Computed properties of BaGa2 (Fd-3m)

BaGa2 was modelled from BaIn2 (Fd-3m) by replacing In by Ga.

We optimised the atoms and lattice with plane-wave r2SCAN in our DFT code, keeping the symmetry. For comparison we relaxed it with PBEsol (our DFT code).

Computing times, on virtual CPUs of a shared AMD EPYC server
Method | k-points | One run
r2SCAN (our DFT code) | 8×8×8 | 40 s on 1 CPU
PBEsol (our DFT code) | 8×8×8 | 16 s on 1 CPU
MS-PBEl (VASP) | 8×8×8 | not given
LAK (VASP) | 8×8×8 | not given
HSE06 (our DFT code) | 7×7×7 | 46 s on 6 CPUs
HISS (our DFT code) | 7×7×7 | 55 s on 6 CPUs
One run is the wall time to compute the 6-atom cell from scratch, at fixed geometry with those k-points, plus any analysis of its bands, orbitals and charges, which differs between methods.

The plasma energy is the unscreened one, from the bands' slopes on the Fermi surface, which was sampled on a fine grid of its own, and not on the k-mesh. It is not the plasmon's energy, which is shifted by transitions between bands. Among metals that have been measured, Drude fits to optical data mostly come within 10% of such values for simple and noble metals. They are up to about 40% lower for transition metals and their compounds, and lower still for strongly correlated ones. The resistivity is only the part that phonons cause in a perfect, ordered crystal, by the Boltzmann equation with harmonic phonons and no thermal expansion. In tests, half of 74 compounds measured 1.1 to 2 times r2SCAN's value, or 1.2 to 2.1 times PBEsol's, in part from their defects. A quarter measured more, carbides often several times as much, and a few about a third less than was computed.

Property | r2SCAN | PBEsol
Formation energy (eV/atom) | −0.419 | −0.439
Volume per atom (Å³) | 24.89 | 23.74
Resistivity from phonons at 300 K (mean over directions), in μΩ cm | n/a | 41
Drude plasma energy (mean over directions), in eV | 5.44 | 5.36

It has no band gap in r2SCAN, and the states at the Fermi level are mainly Ga p. It has none in HSE06 or HISS either.

A sample of this composition has been made, with a cell that fits P6/mmm (Haarmann et al., 2009).

At 0 K, r2SCAN finds an imaginary vibration in a supercell of 162 atoms, which may only come from too few k-points, though PBEsol finds no imaginary vibration in a supercell of 48 atoms.

The crystal is cubic (Fd-3m). Its primitive cell in POSCAR format:
BaGa2
1.0
0 4.2112 4.2112
4.2112 0 4.2112
4.2112 4.2112 0
Ga Ba
4 2
Direct
0.125 0.125 0.125
0.625 0.125 0.125
0.125 0.125 0.625
0.125 0.625 0.125
0.75 0.75 0.75
0.5 0.5 0.5